CaHf3N4 (P63/mmc)

The starting structure is a calculated one from the Alexandria database (agm006043507).

r2SCAN: meta-GGA DFT (our DFT code), gave the structure
PBEsol: plane-wave DFT (our DFT code), relaxed for itself
SevenNet-l3i5: machine-learned potential, relaxed for itself
HSE06: hybrid DFT (our DFT code), relaxed for itself

Computing times, on virtual CPUs of a shared AMD EPYC server
Method | k-points | One run
r2SCAN (our DFT code) | 12×12×2 | 70 s on 1 CPU
r2SCAN (VASP) | 12×12×2 | not given
PBEsol (our DFT code) | 12×12×2 | 54 s on 1 CPU
r2SCAN+SOC (our DFT code) | 12×12×2 | 85 s on 4 CPUs
M11-L (VASP) | 12×12×2 | not given
HSE12s (our DFT code) | 11×11×2 | 58 s on 12 CPUs
HSE06 (our DFT code) | 11×11×2 | 2.4 min on 12 CPUs
SevenNet-l3i5 | n/a | under 1 s on 1 CPU
One run is the wall time to compute the 16-atom cell from scratch, at fixed geometry with those k-points, plus any analysis of its bands, orbitals and charges, which differs between methods.

HSE06 tends to make a metal's bands too wide and its moments too large, so a GGA is often nearer to measurement. The density of states is a broadened average over interpolated bands, and can be 20% or more from the value at the Fermi level itself. The k-mesh alone can make changes of about 3% in the density of states, so its trend here is hardly resolved.

The crystal is hexagonal (P63/mmc). Its primitive cell in POSCAR format:
CaHf3N4
1.0
3.228 0 0
-1.614 2.7955 0
0 0 21.7042
N Ca Hf
8 2 6
Direct
0 0 0.175
0 0 0.825
0 0 0.675
0 0 0.325
0.3333 0.6667 0.0603
0.6667 0.3333 0.9397
0.6667 0.3333 0.5603
0.3333 0.6667 0.4397
0.3333 0.6667 0.25
0.6667 0.3333 0.75
0 0 0
0 0 0.5
0.3333 0.6667 0.6215
0.6667 0.3333 0.3785
0.6667 0.3333 0.1215
0.3333 0.6667 0.8785

Property | Method and value
Formation energy (eV/atom) | r2SCAN gives −1.849, PBEsol gives −1.794, SevenNet-l3i5 gives −1.690, HSE06 gives −1.696
Bulk modulus (GPa) | PBEsol gives 222, SevenNet-l3i5 gives 204
Density of states within 0.4 eV of E_F (states/eV per atom) | r2SCAN gives 0.23, PBEsol gives 0.23, HSE06 gives 0.20
Shear modulus (GPa) | PBEsol gives 153, SevenNet-l3i5 gives 97

At 0 K, PBEsol finds no imaginary vibration at the zone centre.